Relaxed structures: FePtNi6

One point defect at a time was put into FePtNi6: Fe vacancy; Ni vacancy (next to 4 Fe and 8 Ni); Ni-on-Pt antisite. The perfect cell has 32 atoms. Its lattice was held, and the atoms relaxed.

FePtNi6 (P4/mmm), spin-polarized, relaxed in PBE (VASP):
{"group": "P4/mmm", "cell": {"a": 3.606, "c": 7.174}, "sites": [["Fe", "1a", 0, 0, 0], ["Ni", "1c", 0.5, 0.5, 0], ["Ni", "1d", 0.5, 0.5, 0.5], ["Ni", "4i", 0, 0.5, 0.2392], ["Pt", "1b", 0, 0, 0.5]]}

A neutral Fe vacancy in FePtNi6 (P4/mmm), 32-atom cell, spin-polarized, relaxed in PBE (VASP):
{"group": "I4/mmm", "cell": {"a": 7.211, "c": 14.349}, "sites": [["Fe", "2b", 0, 0, 0.5], ["Fe", "4c", 0, 0.5, 0], ["Ni", "8f", 0.25, 0.25, 0.25], ["Ni", "8h", 0.2497, 0.2497, 0.5], ["Ni", "16n", 0, 0.2469, 0.1178], ["Ni", "16n", 0, 0.251, 0.3799], ["Pt", "4d", 0, 0.5, 0.25], ["Pt", "4e", 0, 0, 0.2487]]}

A neutral Ni vacancy (next to 4 Fe and 8 Ni) in FePtNi6 (P4/mmm), 32-atom cell, spin-polarized, relaxed in PBE (VASP):
{"group": "I4/mmm", "cell": {"a": 7.211, "c": 14.349}, "sites": [["Fe", "8h", 0.2462, 0.2462, 0], ["Ni", "2b", 0, 0, 0.5], ["Ni", "4c", 0, 0.5, 0], ["Ni", "4d", 0, 0.5, 0.25], ["Ni", "4e", 0, 0, 0.2492], ["Ni", "16n", 0, 0.2472, 0.1188], ["Ni", "16n", 0, 0.2507, 0.3806], ["Pt", "8f", 0.25, 0.25, 0.25]]}

A neutral Ni-on-Pt antisite in FePtNi6 (P4/mmm), 32-atom cell, spin-polarized, relaxed in PBE (VASP):
{"group": "I4/mmm", "cell": {"a": 7.211, "c": 14.349}, "sites": [["Fe", "4d", 0, 0.5, 0.25], ["Fe", "4e", 0, 0, 0.2499], ["Ni", "2a", 0, 0, 0], ["Ni", "8f", 0.25, 0.25, 0.25], ["Ni", "8h", 0.2453, 0.2453, 0], ["Ni", "16n", 0, 0.246, 0.1281], ["Ni", "16n", 0, 0.2508, 0.3699], ["Pt", "2b", 0, 0, 0.5], ["Pt", "4c", 0, 0.5, 0]]}
